K2Mn6O7 (P42/mnm)

The starting structure is that of K2Zn6O7 (P42nm), with Zn replaced by Mn.

VASP relaxed the atoms and the lattice in PBE+U, with PBE PAW potentials (O, K_sv, Mn_pv), a 520 eV cutoff, Gaussian smearing of 0.05 eV, U = 3.9 eV on Mn d and 2×2×6 k-points along the computed cell's own vectors. r2SCAN was run once at that geometry, with no U, from the same starting spins. The spins are collinear and spin–orbit coupling is left out, so no moment has an orbital part. An atom's moment is the part within a sphere round it, so the atoms' moments needn't add up to the cell's. In a test, such moments on V to Ni lay typically 0.2 to 0.4 μB from measured ordered moments. In a test, a search of spin orders like the one below ended with antiparallel spins for three in four known antiferromagnets, and with parallel ones for seven in eight ferromagnets.

Computing times, on virtual CPUs of a shared server
Method | k-points | Work | Runs | Total CPU time
PBE+U (VASP) | 2×2×6 | 1 cell of 30 atoms, relaxed | 9 | 7 h
r2SCAN (VASP) | 2×2×6 | 1 cell of 30 atoms, fixed geometry | 1 | 88 min
A total includes any relaxation, mostly from another method's geometry, and further runs for band edges, spin states, other properties or references, whose cells and meshes can differ.

The PBE+U formation energy is against the pure elements, each relaxed by the same method but with no U on Mn. It includes the fitted corrections of Wang et al. (2021) that the Materials Project uses: −0.687 eV for each O and −1.668 eV for each Mn. In a test on known compounds, such values lay typically 0.05 eV per atom from measured enthalpies, and over 0.18 in one case of ten. It doesn't show whether the crystal is stable against other compounds.

Net spin moment of the 30-atom cell: PBE+U gives 0.00 μB, r2SCAN gives 0.00 μB
Formation energy: PBE+U gives −1.873 eV/atom
Volume: PBE+U gives 14.85 Å³ per atom

In PBE+U the state given has antiparallel spins that cancel, and a gap at the computed k-points. Its spins started with sizes of 5 μB on Mn. The crystal was first relaxed from a start with parallel spins, and two other patterns of signs were then tried at that geometry. The lower lay 85 meV per atom of Mn below the first state, so it was relaxed in its turn and is the one given. The first had parallel spins, with a net moment of 60.00 μB for this cell. An order that wasn't tried may lie lower. The relaxation kept the symmetry of the atoms and their starting spins. Any distortions of under 0.02 Å were then averaged out. The crystal started in the space group P42nm and ended in P42/mnm. That change may belong to this one state at 0 K, and need not be seen in a sample.

The crystal is tetragonal (P42/mnm). Its 30-atom cell in fractional coordinates:
a, b, c = 11.195, 11.195, 3.555 Å; α, β, γ = 90°, 90°, 90°
O 0.0023 0.3061 0.5009
O 0.1939 0.5023 0.0009
O 0.3061 0.0023 0.5009
O 0.8061 0.4977 0.0009
O 0.7001 0.2999 0.5009
O 0.5 0.5 0.0009
O 0.2001 0.2001 0.0009
O 0.2999 0.7001 0.5009
O 0.7999 0.7999 0.0009
O 0.9977 0.6939 0.5009
O 0.4977 0.8061 0.0009
O 0 0 0.5009
O 0.6939 0.9977 0.5009
O 0.5023 0.1939 0.0009
K 0.3648 0.3648 0.5009
K 0.8648 0.1352 0.0009
K 0.6352 0.6352 0.5009
K 0.1352 0.8648 0.0009
Mn 0.5905 0.1485 0.5009
Mn 0.0905 0.3515 0.0009
Mn 0.8737 0.8737 0.5009
Mn 0.1485 0.5905 0.5009
Mn 0.6263 0.3737 0.0009
Mn 0.9095 0.6485 0.0009
Mn 0.1263 0.1263 0.5009
Mn 0.3515 0.0905 0.0009
Mn 0.3737 0.6263 0.0009
Mn 0.4095 0.8515 0.5009
Mn 0.6485 0.9095 0.0009
Mn 0.8515 0.4095 0.5009

Spin moments in μB, in the same order of atoms:
PBE+U: −0.01 0.01 −0.01 0.01 0.02 −0.06 −0.02 0.02 −0.02 −0.01 0.01 0.06 −0.01 0.01 0.00 0.00 0.00 0.00 4.52 −4.52 4.56 4.52 −4.56 −4.52 4.56 −4.52 −4.56 4.52 −4.52 4.52
r2SCAN: −0.02 0.02 −0.02 0.02 0.03 −0.12 −0.03 0.03 −0.03 −0.02 0.02 0.12 −0.02 0.02 0.00 0.00 0.00 0.00 4.38 −4.38 4.45 4.38 −4.45 −4.38 4.45 −4.38 −4.45 4.38 −4.38 4.38